Relaxed structures: Sc2MnSe4

One point defect at a time was put into Sc2MnSe4: Sc vacancy; Mn vacancy; Se vacancy. The perfect cell has 28 atoms. Its lattice was held, and the atoms relaxed.

Sc2MnSe4 (Fd-3m), spin-polarized, relaxed in PBE (VASP):
{"group": "Fd-3m", "origin": 2, "cell": {"a": 11.146}, "sites": [["Mn", "8b", 0.125, 0.125, 0.625], ["Sc", "16c", 0, 0, 0], ["Se", "32e", 0.0059, 0.0059, 0.2441]]}

A neutral Sc vacancy in Sc2MnSe4 (Fd-3m), 28-atom cell, spin-polarized, relaxed in PBE (VASP):
{"group": "P2/m", "cell": {"a": 7.881, "b": 7.881, "c": 11.146, "beta": 90.0}, "sites": [["Mn", "2m", 0.2573, 0, 0.3713], ["Mn", "2n", 0.2445, 0.5, 0.12], ["Sc", "1a", 0, 0, 0], ["Sc", "1f", 0, 0.5, 0.5], ["Sc", "1h", 0.5, 0.5, 0.5], ["Sc", "4o", 0.2556, 0.2468, 0.7523], ["Se", "2m", 0.0126, 0, 0.7538], ["Se", "2m", 0.4889, 0, 0.7565], ["Se", "2n", 0.0129, 0.5, 0.7439], ["Se", "2n", 0.4941, 0.5, 0.7453], ["Se", "4o", 0.2385, 0.2471, 0.9953], ["Se", "4o", 0.2504, 0.2606, 0.5051]]}

A neutral Mn vacancy in Sc2MnSe4 (Fd-3m), 28-atom cell, spin-polarized, relaxed in PBE (VASP):
{"group": "P-4m2", "cell": {"a": 7.881, "c": 11.146}, "sites": [["Mn", "1c", 0.5, 0.5, 0.5], ["Mn", "2g", 0, 0.5, 0.2466], ["Sc", "4j", 0, 0.2497, 0.6307], ["Sc", "4k", 0.2369, 0.5, 0.8743], ["Se", "4j", 0, 0.2414, 0.3811], ["Se", "4j", 0, 0.261, 0.8667], ["Se", "4k", 0.2404, 0.5, 0.6274], ["Se", "4k", 0.2632, 0.5, 0.1209]]}
